Relaxed structures: SnCd3Se2Te2

Biaxial strain was applied to SnCd3Se2Te2 in the (001) plane. Positive strain is tensile. The atoms and the rest of the lattice relaxed, so that the only stress is the imposed one.

SnCd3Se2Te2 (P4mm), +1% biaxial strain in the (001) plane, relaxed in rev-vdW-DF2 (VASP):
{"group": "P4mm", "cell": {"a": 4.269, "c": 11.859}, "sites": [["Cd", "1a", 0, 0, 0.1155], ["Cd", "1a", 0, 0, 0.6291], ["Cd", "1b", 0.5, 0.5, 0.3852], ["Se", "1a", 0, 0, 0.8672], ["Se", "1b", 0.5, 0.5, 0.6254], ["Sn", "1b", 0.5, 0.5, 0.8632], ["Te", "1a", 0, 0, 0.3838], ["Te", "1b", 0.5, 0.5, 0.1306]]}

SnCd3Se2Te2 (P4mm), +2% biaxial strain in the (001) plane, relaxed in rev-vdW-DF2 (VASP):
{"group": "P4mm", "cell": {"a": 4.311, "c": 11.797}, "sites": [["Cd", "1a", 0, 0, 0.1165], ["Cd", "1a", 0, 0, 0.6293], ["Cd", "1b", 0.5, 0.5, 0.385], ["Se", "1a", 0, 0, 0.8672], ["Se", "1b", 0.5, 0.5, 0.6246], ["Sn", "1b", 0.5, 0.5, 0.8629], ["Te", "1a", 0, 0, 0.3836], ["Te", "1b", 0.5, 0.5, 0.1308]]}

SnCd3Se2Te2 (P4mm), +3% biaxial strain in the (001) plane, relaxed in rev-vdW-DF2 (VASP):
{"group": "P4mm", "cell": {"a": 4.354, "c": 11.741}, "sites": [["Cd", "1a", 0, 0, 0.1171], ["Cd", "1a", 0, 0, 0.6294], ["Cd", "1b", 0.5, 0.5, 0.385], ["Se", "1a", 0, 0, 0.8673], ["Se", "1b", 0.5, 0.5, 0.624], ["Sn", "1b", 0.5, 0.5, 0.8626], ["Te", "1a", 0, 0, 0.3834], ["Te", "1b", 0.5, 0.5, 0.1312]]}

SnCd3Se2Te2 (P4mm), +3% biaxial strain in the (001) plane, other dimensions held, relaxed in rev-vdW-DF2 (VASP):
{"group": "P4mm", "cell": {"a": 4.354, "c": 11.925}, "sites": [["Cd", "1a", 0, 0, 0.1156], ["Cd", "1a", 0, 0, 0.6294], ["Cd", "1b", 0.5, 0.5, 0.385], ["Se", "1a", 0, 0, 0.8662], ["Se", "1b", 0.5, 0.5, 0.6253], ["Sn", "1b", 0.5, 0.5, 0.8614], ["Te", "1a", 0, 0, 0.3856], ["Te", "1b", 0.5, 0.5, 0.1316]]}
